Fe4MnCoAl6 (I4/mmm)

Fe4MnCoAl6 was built from Fe2CoAl3 (P4/mmm) by replacing 50% of the Co by Mn in an ordered pattern.

The geometry is from PBEsol (our DFT code, 420 eV cutoff) under symmetry constraints. Single-point runs followed with all-electron LDA (FLEUR). Values from the machine-learned potential SevenNet-l3i5 follow a separate relaxation.

Computing times, on virtual CPUs of a shared AMD EPYC server
Method | k-points | One run
PBEsol (our DFT code) | 8×8×8 | 76 s on 1 CPU
LDA (FLEUR) | 8×8×8 | not given
r2SCAN (our DFT code) | 8×8×8 | 1.7 min on 1 CPU
mBEEF (VASP) | 8×8×8 | not given
SevenNet-l3i5 | n/a | under 1 s on 1 CPU
PBEsol+DMFT (w2dynamics) | 8×8×8 | not given
One run is the wall time to compute the 12-atom cell from scratch, at fixed geometry with those k-points, plus any analysis of its bands, orbitals and charges, which differs between methods. DMFT's k-points and times are for primitive cells, which can have fewer atoms, and one run covers its bands and all the iterations of its loop.

The formation energy's elemental references include antiferromagnetic fcc Mn. Bulk Fe4MnCoAl6 was computed with parallel spins. At its relaxed geometry under PBEsol, one antiparallel start ends within 15 meV per magnetic atom, so the true order is left open.

The crystal is tetragonal (I4/mmm). Its primitive cell in extended XYZ format, in Å:
12
Lattice="-2.8649 2.8649 0 -2.8649 -2.8649 0 2.8649 0 8.5137" pbc="T T T"
Al -1.432 -1.432 4.257
Al -1.432 1.432 4.257
Al -1.432 -1.432 1.48
Al -1.432 1.432 1.48
Al -1.432 -1.432 7.034
Al -1.432 1.432 7.034
Fe 0 0 2.807
Fe -2.865 0 2.865
Fe 0 0 5.649
Fe -2.865 0 5.707
Mn 0 0 0
Co -2.865 0 0

At 0 K, PBEsol finds no imaginary vibration at the zone centre. Its PBEsol energy of mixing from Fe2CoAl3 and Fe2MnAl3 in the P4/mmm structure is +12 meV/atom.

Formation energy (eV/atom): PBEsol gives −0.369, SevenNet-l3i5 gives −0.436
Spin moment per atom (μB): PBEsol gives 0.36, LDA gives 0.34
Volume per atom (Å³): PBEsol gives 11.65, SevenNet-l3i5 gives 11.84
Bulk modulus (GPa): PBEsol gives 180, SevenNet-l3i5 gives 188

It has no band gap in PBEsol, and the states at the Fermi level are mainly Fe d. The hybrid HISS in our DFT code has no result, as its electronic state failed the program's own checks. The hybrid HSE06 in our DFT code has no result, as its electronic state failed the program's own checks. Dynamical mean-field theory (PBEsol+DMFT in w2dynamics; U = 7.3 eV and J = 0.88 eV on Co d; U = 6.6 eV and J = 0.82 eV on Fe d; U = 6 eV and J = 0.76 eV on Mn d) describes the paramagnet at 600 K. Such results depend on U and J. The paramagnet is a bad metal, in which d electrons of Mn scatter too strongly to form quasiparticles, so it has no mass enhancement. It has unscreened d moments of up to 2.4 μB.